Computed properties of K2TaRuO6 (Fm-3m)

This crystal was modelled from K2NbRuO6 (Fm-3m) by replacing Nb by Ta.

Method
The geometry is from r2SCAN (our DFT code, 500 eV cutoff) under symmetry constraints. Single-point runs followed with rev-vdW-DF2+SOC (VASP). Values from PBEsol (our DFT code) and the machine-learned potential MACE-MPA-0 follow a separate relaxation.

Computing times, on virtual CPUs of a shared AMD EPYC server
Method | k-points | One run
r2SCAN (our DFT code) | 7×7×7 | 36 s on 1 CPU
PBEsol (our DFT code) | 7×7×7 | 23 s on 1 CPU
rev-vdW-DF2+SOC (VASP) | 7×7×7 | not given
TM (VASP) | 7×7×7 | not given
TPSS (VASP) | 7×7×7 | not given
HSE06 (our DFT code) | 7×7×7 | 38 s on 8 CPUs
MACE-MPA-0 | n/a | under 1 s on 1 CPU
PBEsol+DMFT (w2dynamics) | 12×12×12 | not given
One run is the wall time to compute the 10-atom cell from scratch, at fixed geometry with those k-points, plus any analysis of its bands, orbitals and charges, which differs between methods. DMFT's k-points and times are for primitive cells, which can have fewer atoms, and one run covers its bands and all the iterations of its loop.

r2SCAN tends to overstate a metal's moments. r2SCAN often misses the gap of magnetic compounds like this one. The density of states is a broadened average over interpolated bands, and can be 20% or more from the value at the Fermi level itself. The spins were started parallel, and another order may lie lower.

Structure
data_K2TaRuO6
_symmetry_space_group_name_H-M 'Fm-3m'
_symmetry_Int_Tables_number 225
_cell_length_a 7.879
_cell_length_b 7.879
_cell_length_c 7.879
_cell_angle_alpha 90
_cell_angle_beta 90
_cell_angle_gamma 90
loop_
_atom_site_label
_atom_site_fract_x
_atom_site_fract_y
_atom_site_fract_z
O1 0 0 0.248
K1 0.25 0.25 0.25
Ta1 0 0 0.5
Ru1 0 0 0

Stability
At 0 K, PBEsol finds no imaginary vibration at the zone centre.

Properties
Property | Method and value
Formation energy (eV/atom) | r2SCAN gives −2.140, MACE-MPA-0 gives −2.067
Spin moment per atom (μB) | r2SCAN gives 0.29, PBEsol gives 0.14, rev-vdW-DF2+SOC gives 0.14
Volume per atom (Å³) | r2SCAN gives 12.23, MACE-MPA-0 gives 12.67
Bulk modulus (GPa) | MACE-MPA-0 gives 166
Density of states at E_F (states/eV per atom) | r2SCAN gives 0.17, PBEsol gives 0.44, rev-vdW-DF2+SOC gives 0.44

It has no band gap in r2SCAN, and the states at the Fermi level are mainly O p and Ru d. Dynamical mean-field theory (PBEsol+DMFT in w2dynamics; U = 4.8 eV and J = 0.62 eV on Ru d; a static U of 8 eV on O p) describes the paramagnet at 600 K. Such results depend on U and J, and a gap is typically 0.6 eV off. The paramagnet is an insulator, whose states are 48% Ru d just below the gap and 69% just above. It has a gap of about 0.7 eV and unscreened d moments of up to 2.2 μB.